Crystal record: Ca2CdTeO6 (Fm-3m)

This crystal was derived from Ba2CdTeO6 (Fm-3m) by replacing Ba by Ca.

The geometry is from HSE06 (VASP, 520 eV cutoff) under symmetry constraints. Values from r2SCAN (VASP) and the machine-learned potential MACE-MPA-0 follow a separate relaxation.

Computing times, on virtual CPUs of a shared AMD EPYC server
Method | k-points | One run
HSE06 (VASP) | 3×3×3 | 5.6 min on 4 CPUs
r2SCAN (VASP) | 5×5×5 | 2.1 min on 1 CPU
r2SCAN+rVV10 (VASP) | 5×5×5 | 3 min on 1 CPU
mBEEF (VASP) | 5×5×5 | 2.1 min on 1 CPU
r2SCAN0 (VASP) | 3×3×3 | 6 min on 2 CPUs
MACE-MPA-0 | n/a | under 1 s on 1 CPU
One run is the wall time to compute the 10-atom cell from scratch, at fixed geometry with those k-points, plus any analysis of its bands, orbitals and charges, which differs between methods. Semilocal runs correct the energies, forces and stresses of HSE06 (VASP) for a coarse k-mesh, and a single run's time leaves them out.

A machine-learned potential finds that this structure, once disturbed, distorts and gains at least 190 meV per atom. Spin-orbit coupling is left out of the properties listed below, though the crystal holds Te. The HSE06 k-mesh is coarse, which can put its gap about 0.05 eV off.

The crystal is cubic, Fm-3m (No. 225), with a = 8.134 Å. Its sites are O 24e (0, 0, 0.268); Cd 4a (0, 0, 0); Te 4b (0, 0, 1/2); Ca 8c (1/4, 1/4, 1/4). Cd has 6 O at 2.18 Å; Te has 6 O at 1.89 Å.

Property | HSE06 | r2SCAN | MACE-MPA-0
Band gap (eV) | 3.54 | 2.49 | n/a
Formation energy (eV/atom) | −1.842 | −2.021 | −1.918
Volume per atom (Å³) | 13.45 | 13.48 | 13.96
Harmonic-mean electron mass (m_e) | n/a | 0.280 | n/a
Highest TO phonon at Γ (cm⁻¹) | n/a | n/a | 774

In HSE06 the gap is direct; the valence edge is mainly O p; the conduction edge is mainly Te s, Cd s and O s. r2SCAN0 typically makes a semiconductor's gap 0.7 eV too wide. The hybrid r2SCAN0 in the program VASP disagrees on the band gap, giving 4.67 eV. PBEsol in the program VASP disagrees on the band gap, giving 1.59 eV.

At 0 K, PBEsol in the program VASP finds it unstable, with imaginary vibration at the zone centre (down to 245i cm⁻¹).